Relaxed structures: Ga2AlN3

Biaxial strain was applied to Ga2AlN3 in the (001) plane. Positive strain is tensile. The atoms and the rest of the lattice relaxed, so that the only stress is the imposed one.

Ga2AlN3 (Imm2), relaxed in mBEEF (VASP):
{"group": "Imm2", "cell": {"a": 3.15, "b": 9.434, "c": 4.438}, "sites": [["Al", "2a", 0, 0, 0.9999], ["Ga", "4d", 0, 0.336, 0.0016], ["N", "2b", 0, 0.5, 0.7357], ["N", "4d", 0, 0.1631, 0.7565]]}

Ga2AlN3 (Imm2), -1% biaxial strain in the (001) plane, relaxed in r2SCAN (VASP):
{"group": "Imm2", "cell": {"a": 3.122, "b": 9.368, "c": 4.503}, "sites": [["Al", "2a", 0, 0, 0.999], ["Ga", "4d", 0, 0.3342, 0.0001], ["N", "2b", 0, 0.5, 0.2629], ["N", "4d", 0, 0.1624, 0.2432]]}

Ga2AlN3 (Imm2), -1% biaxial strain in the (001) plane, relaxed in PBEsol (Quantum ESPRESSO):
{"group": "Imm2", "cell": {"a": 3.122, "b": 9.365, "c": 4.502}, "sites": [["Al", "2a", 0, 0, 0.0011], ["Ga", "4d", 0, 0.3341, 0], ["N", "2b", 0, 0.5, 0.7386], ["N", "4d", 0, 0.1629, 0.756]]}

Ga2AlN3 (Imm2), -1% biaxial strain in the (001) plane, relaxed in mBEEF (VASP):
{"group": "Imm2", "cell": {"a": 3.119, "b": 9.337, "c": 4.485}, "sites": [["Al", "2a", 0, 0, 0.0004], ["Ga", "4d", 0, 0.3357, 0.0007], ["N", "2b", 0, 0.5, 0.7365], ["N", "4d", 0, 0.163, 0.7567]]}

Ga2AlN3 (Imm2), +1% biaxial strain in the (001) plane, relaxed in r2SCAN (VASP):
{"group": "Imm2", "cell": {"a": 3.185, "b": 9.557, "c": 4.407}, "sites": [["Al", "2a", 0, 0, 0.0011], ["Ga", "4d", 0, 0.3341, 0], ["N", "2b", 0, 0.5, 0.7364], ["N", "4d", 0, 0.1625, 0.7571]]}

Ga2AlN3 (Imm2), +1% biaxial strain in the (001) plane, relaxed in mBEEF (VASP):
{"group": "Imm2", "cell": {"a": 3.182, "b": 9.525, "c": 4.383}, "sites": [["Al", "2a", 0, 0, 0.0017], ["Ga", "4d", 0, 0.3349, 0.9988], ["N", "2b", 0, 0.5, 0.7374], ["N", "4d", 0, 0.1627, 0.7575]]}

Ga2AlN3 (Imm2), +2% biaxial strain in the (001) plane, relaxed in r2SCAN (VASP):
{"group": "Imm2", "cell": {"a": 3.217, "b": 9.652, "c": 4.357}, "sites": [["Al", "2a", 0, 0, 0.9988], ["Ga", "4d", 0, 0.3341, 0.0001], ["N", "2b", 0, 0.5, 0.2639], ["N", "4d", 0, 0.1625, 0.2427]]}

Ga2AlN3 (Imm2), +2% biaxial strain in the (001) plane, relaxed in PBEsol (Quantum ESPRESSO):
{"group": "Imm2", "cell": {"a": 3.217, "b": 9.649, "c": 4.352}, "sites": [["Al", "2a", 0, 0, 0.9988], ["Ga", "4d", 0, 0.3341, 0], ["N", "2b", 0, 0.5, 0.2625], ["N", "4d", 0, 0.1631, 0.2435]]}

Ga2AlN3 (Imm2), +2% biaxial strain in the (001) plane, relaxed in mBEEF (VASP):
{"group": "Imm2", "cell": {"a": 3.213, "b": 9.62, "c": 4.345}, "sites": [["Al", "2a", 0, 0, 0.0018], ["Ga", "4d", 0, 0.3349, 0.9989], ["N", "2b", 0, 0.5, 0.737], ["N", "4d", 0, 0.1627, 0.7576]]}

Ga2AlN3 (Imm2), +2% biaxial strain in the (001) plane, other dimensions held, relaxed in r2SCAN (VASP):
{"group": "Imm2", "cell": {"a": 3.217, "b": 9.652, "c": 4.456}, "sites": [["Al", "2a", 0, 0, 0.001], ["Ga", "4d", 0, 0.3341, 0], ["N", "2b", 0, 0.5, 0.7365], ["N", "4d", 0, 0.1625, 0.7571]]}

Ga2AlN3 (Imm2), +2% biaxial strain in the (001) plane, other dimensions held, relaxed in PBEsol (Quantum ESPRESSO):
{"group": "Imm2", "cell": {"a": 3.217, "b": 9.649, "c": 4.454}, "sites": [["Al", "2a", 0, 0, 0.9989], ["Ga", "4d", 0, 0.3341, 0.9999], ["N", "2b", 0, 0.5, 0.262], ["N", "4d", 0, 0.163, 0.2437]]}

Ga2AlN3 (Imm2), +2% biaxial strain in the (001) plane, other dimensions held, relaxed in mBEEF (VASP):
{"group": "Imm2", "cell": {"a": 3.213, "b": 9.62, "c": 4.438}, "sites": [["Al", "2a", 0, 0, 0.0007], ["Ga", "4d", 0, 0.3347, 0.0006], ["N", "2b", 0, 0.5, 0.7363], ["N", "4d", 0, 0.1627, 0.7568]]}
